Crystal record: Ta4P4Te3Se (C2)

This crystal was derived from NbPSe (Immm) by replacing Nb by Ta, then replacing 75% of the Se by Te in an ordered pattern.

Method
The geometry is from r2SCAN (500 eV cutoff) under symmetry constraints. Values from the hybrid HSE06 and PBEsol follow a separate relaxation.

Computing times, on virtual CPUs of a shared AMD EPYC server
Method | k-points | One run
r2SCAN | 6×6×6 | 3.5 min on 1 CPU
PBEsol | 6×6×6 | 2 min on 1 CPU
HSE06 | 6×6×6 | 4.1 min on 8 CPUs
One run is the wall time to compute the 12-atom cell from scratch, at fixed geometry with those k-points, plus any analysis of its bands, orbitals and charges, which differs between methods.

The formation energy's elemental references include orthorhombic P. HSE06 tends to make a metal's bands too wide and its moments too large, so a GGA is often nearer to measurement. The density of states is a broadened average over interpolated bands, and can be 20% or more from the value at the Fermi level itself.

Structure
The crystal is monoclinic (C2). Its primitive cell in POSCAR format:
Ta4P4Te3Se
1.0
3.5251 5.1301 0
-3.5234 5.1291 0
-1.7626 -2.5651 6.4074
P Te Se Ta
4 3 1 4
Direct
0.1269 0.1288 0.0021
0.6255 0.6236 0.9974
0.3752 0.3712 0.0021
0.872 0.8764 0.9974
0.9597 0.25 0.4195
0.4584 0.75 0.4168
0.5415 0.25 0.5829
0.0388 0.75 0.5776
0.8973 0.5077 0.7795
0.3822 0.9923 0.7795
0.6175 0.9967 0.2226
0.1051 0.5033 0.2226

Properties
Property | r2SCAN | HSE06 | PBEsol
Formation energy (eV/atom) | −0.524 | −0.580 | −0.551
Volume per atom (Å³) | 19.31 | 18.87 | 18.61
Bulk modulus (GPa) | n/a | n/a | 123
Density of states within 0.4 eV of E_F (states/eV per atom) | 0.39 | 0.31 | 0.45

It has no band gap in r2SCAN, and the states at the Fermi level are mainly Ta d and Te p. It has none in HSE06 either. The machine-learned potential PET-MAD-S 1.6 disagrees on the bulk modulus, giving 92 GPa.

Stability
At 0 K, r2SCAN finds no imaginary vibration at the zone centre. Its r2SCAN energy of mixing from TaPSe and TaPTe in the Immm structure is +17 meV/atom.